Relaxed structures: PbBPO5

In PbBPO5, a fraction x of the Pb atoms was replaced by Sr. Every composition used one cell of 24 atoms with 3 of these sites, and the atoms and the lattice relaxed.

PbBPO5 (P3221), relaxed in HSE06 (VASP):
{"group": "P3_221", "cell": {"a": 6.942, "c": 6.885}, "sites": [["B", "3a", 0, 0.098, "1/3"], ["O", "3b", 0, 0.0431, "5/6"], ["O", "6c", 0.1383, 0.5576, 0.9748], ["O", "6c", 0.1453, 0.8144, 0.7061], ["P", "3b", 0, 0.6008, "5/6"], ["Pb", "3a", 0, 0.6121, "1/3"]]}

SrPb2B3P3O15 (C2), relaxed in PBEsol (Quantum ESPRESSO):
{"group": "C2", "cell": {"a": 11.943, "b": 6.901, "c": 6.848, "beta": 90.01}, "sites": [["B", "2a", 0, 0.9005, 0], ["B", "4c", 0.0495, 0.05, 0.6674], ["O", "2b", 0, 0.9561, 0.5], ["O", "4c", 0.0224, 0.0223, 0.1662], ["O", "4c", 0.0679, 0.5163, 0.3517], ["O", "4c", 0.0744, 0.2615, 0.6293], ["O", "4c", 0.093, 0.7558, 0.961], ["O", "4c", 0.1677, 0.9823, 0.7067], ["O", "4c", 0.2055, 0.3439, 0.0233], ["O", "4c", 0.2226, 0.6383, 0.6855], ["P", "2b", 0, 0.4036, 0.5], ["P", "4c", 0.202, 0.7981, 0.8334], ["Pb", "4c", 0.1933, 0.805, 0.335], ["Sr", "2a", 0, 0.3928, 0]]}

SrPb2B3P3O15 (C2), relaxed in r2SCAN (VASP):
{"group": "C2", "cell": {"a": 11.957, "b": 6.9, "c": 6.865, "beta": 90.04}, "sites": [["B", "2a", 0, 0.9015, 0], ["B", "4c", 0.049, 0.0496, 0.6673], ["O", "2b", 0, 0.9565, 0.5], ["O", "4c", 0.0221, 0.0224, 0.1662], ["O", "4c", 0.0681, 0.5148, 0.3547], ["O", "4c", 0.0736, 0.2612, 0.628], ["O", "4c", 0.0931, 0.7574, 0.9598], ["O", "4c", 0.1669, 0.9812, 0.7079], ["O", "4c", 0.2068, 0.3448, 0.0254], ["O", "4c", 0.2217, 0.6391, 0.6885], ["P", "2b", 0, 0.4027, 0.5], ["P", "4c", 0.2012, 0.7986, 0.8335], ["Pb", "4c", 0.195, 0.8035, 0.3347], ["Sr", "2a", 0, 0.3942, 0]]}

Sr2PbB3P3O15 (C2), relaxed in PBEsol (Quantum ESPRESSO):
{"group": "C2", "cell": {"a": 11.914, "b": 6.873, "c": 6.833, "beta": 90.0}, "sites": [["B", "2b", 0, 0.0992, 0.5], ["B", "4c", 0.0499, 0.9505, 0.8341], ["O", "2a", 0, 0.0453, 0], ["O", "4c", 0.0221, 0.9775, 0.3329], ["O", "4c", 0.0699, 0.4806, 0.145], ["O", "4c", 0.076, 0.7381, 0.8733], ["O", "4c", 0.0935, 0.2428, 0.5382], ["O", "4c", 0.1692, 0.0182, 0.7962], ["O", "4c", 0.2077, 0.6551, 0.4828], ["O", "4c", 0.2258, 0.3627, 0.8128], ["P", "2a", 0, 0.5946, 0], ["P", "4c", 0.2025, 0.2025, 0.6668], ["Pb", "2b", 0, 0.6128, 0.5], ["Sr", "4c", 0.1965, 0.196, 0.1669]]}

SrBPO5 (P3221), relaxed in HSE06 (VASP):
{"group": "P3_221", "cell": {"a": 6.875, "c": 6.836}, "sites": [["B", "3a", 0, 0.0985, "1/3"], ["O", "3b", 0, 0.0436, "5/6"], ["O", "6c", 0.1382, 0.5532, 0.9766], ["O", "6c", 0.148, 0.8127, 0.7054], ["P", "3b", 0, 0.5969, "5/6"], ["Sr", "3a", 0, 0.6068, "1/3"]]}
